Relaxed structures: SrMgAgAl2

Films of SrMgAgAl2 with (010) faces were cut to different thicknesses. Each has the bulk's composition, and bare surfaces. Indices refer to the conventional cell of the ordered crystal (Imm2). On the tetragonal axes of the simpler crystal in which Al and Ag aren't told apart, (010) is of the type {100}. The in-plane lattice was held at the bulk's, and all atoms relaxed.

SrMgAgAl2 (Imm2), relaxed in r2SCAN+D3(BJ)-ATM:
{"group": "Imm2", "cell": {"a": 4.401, "b": 4.533, "c": 11.544}, "sites": [["Ag", "2a", 0, 0, 0.3851], ["Al", "2a", 0, 0, 0.6106], ["Al", "2b", 0, 0.5, 0.2481], ["Mg", "2b", 0, 0.5, 0.7486], ["Sr", "2a", 0, 0, 0.9988]]}

The (010) surface of SrMgAgAl2 (Imm2), 4.5 Å film, relaxed in r2SCAN:
10
Lattice="11.5863 0 0 0 4.4249 0 0 0 15.2535" pbc="T T F"
Mg 2.633 0 5.669
Ag 0.887 2.212 6.163
Sr 6.476 2.212 6.731
Al 10.113 2.212 7.203
Al 3.164 2.212 7.393
Al 8.957 0 7.86
Al 4.32 0 8.051
Sr 0.683 0 8.522
Ag 6.68 0 9.091
Mg 8.426 2.212 9.585

The (010) surface of SrMgAgAl2 (Imm2), 4.5 Å film, relaxed in PBEsol:
10
Lattice="11.5325 0 0 0 4.3901 0 0 0 15.2535" pbc="T T F"
Mg 2.692 0 5.809
Ag 0.957 2.195 6.196
Sr 6.338 2.195 6.749
Al 10.077 2.195 7.025
Al 8.868 0 7.635
Al 3.102 2.195 7.619
Al 4.311 0 8.228
Sr 0.571 0 8.505
Ag 6.723 0 9.057
Mg 8.458 2.195 9.444

The (010) surface of SrMgAgAl2 (Imm2), 6.8 Å film, relaxed in r2SCAN:
15
Lattice="11.5863 0 0 0 4.4249 0 0 0 17.507" pbc="T T F"
Al 10.165 2.212 6.291
Sr 5.998 2.212 6.522
Mg 2.82 0 6.626
Al 8.798 0 6.664
Ag 1.172 2.212 6.683
Al 4.602 0 8.753
Ag 7.15 0 8.753
Sr 11.544 0 8.753
Al 2.992 2.212 8.753
Mg 8.798 2.212 8.753
Al 8.798 0 10.843
Ag 1.172 2.212 10.824
Mg 2.82 0 10.881
Sr 5.998 2.212 10.985
Al 10.165 2.212 11.216

The (010) surface of SrMgAgAl2 (Imm2), 6.8 Å film, relaxed in PBEsol:
15
Lattice="11.5325 0 0 0 4.3901 0 0 0 17.507" pbc="T T F"
Al 10.156 2.195 6.293
Mg 2.802 0 6.61
Sr 5.947 2.195 6.57
Al 8.737 0 6.672
Ag 1.174 2.195 6.719
Al 4.581 0 8.753
Ag 7.115 0 8.753
Sr 11.494 0 8.753
Al 2.972 2.195 8.753
Mg 8.765 2.195 8.753
Al 8.737 0 10.835
Ag 1.174 2.195 10.788
Mg 2.802 0 10.897
Sr 5.947 2.195 10.937
Al 10.156 2.195 11.214

The (010) surface of SrMgAgAl2 (Imm2), 9.0 Å film, relaxed in r2SCAN:
20
Lattice="11.5863 0 0 0 4.4249 0 0 0 19.7605" pbc="T T F"
Mg 2.74 0 6.546
Al 10.026 2.212 6.48
Sr 6.167 2.212 6.561
Ag 1.064 2.212 6.66
Al 8.742 0 6.846
Al 4.66 0 8.495
Al 3.025 2.212 8.561
Sr 11.533 0 8.763
Ag 7.189 0 8.972
Mg 8.779 2.212 9.038
Mg 2.986 0 10.722
Ag 1.396 2.212 10.788
Sr 5.74 2.212 10.998
Al 8.818 0 11.199
Al 10.453 2.212 11.266
Al 2.949 2.212 12.914
Ag 6.857 0 13.1
Sr 0.373 0 13.2
Mg 8.533 2.212 13.215
Al 4.233 0 13.281

The (010) surface of SrMgAgAl2 (Imm2), 9.0 Å film, relaxed in PBEsol:
20
Lattice="11.5325 0 0 0 4.3901 0 0 0 19.7605" pbc="T T F"
Al 10.014 2.195 6.501
Mg 2.721 0 6.56
Sr 6.135 2.195 6.609
Ag 1.066 2.195 6.717
Al 8.684 0 6.876
Al 4.651 0 8.511
Al 3.011 2.195 8.579
Sr 11.467 0 8.775
Ag 7.152 0 8.998
Mg 8.729 2.195 9.038
Mg 2.963 0 10.723
Ag 1.386 2.195 10.762
Sr 5.701 2.195 10.986
Al 8.777 0 11.182
Al 10.417 2.195 11.249
Al 2.918 2.195 12.884
Ag 6.832 0 13.044
Sr 0.368 0 13.151
Mg 8.487 2.195 13.2
Al 4.248 0 13.259

The (010) surface of SrMgAgAl2 (Imm2), 9.0 Å film, relaxed in r2SCAN+D3(BJ)-ATM:
20
Lattice="11.5453 0 0 0 4.4015 0 0 0 19.7605" pbc="T T F"
Mg 2.741 0 6.544
Al 9.994 2.201 6.479
Sr 6.133 2.201 6.559
Ag 1.064 2.201 6.664
Al 8.708 0 6.852
Al 4.64 0 8.505
Al 3.012 2.201 8.57
Sr 11.496 0 8.764
Ag 7.161 0 8.976
Mg 8.751 2.201 9.032
Mg 2.979 0 10.729
Ag 1.388 2.201 10.785
Sr 5.723 2.201 10.997
Al 8.785 0 11.19
Al 10.413 2.201 11.255
Al 2.935 2.201 12.909
Ag 6.837 0 13.096
Sr 0.36 0 13.201
Mg 8.514 2.201 13.216
Al 4.221 0 13.282
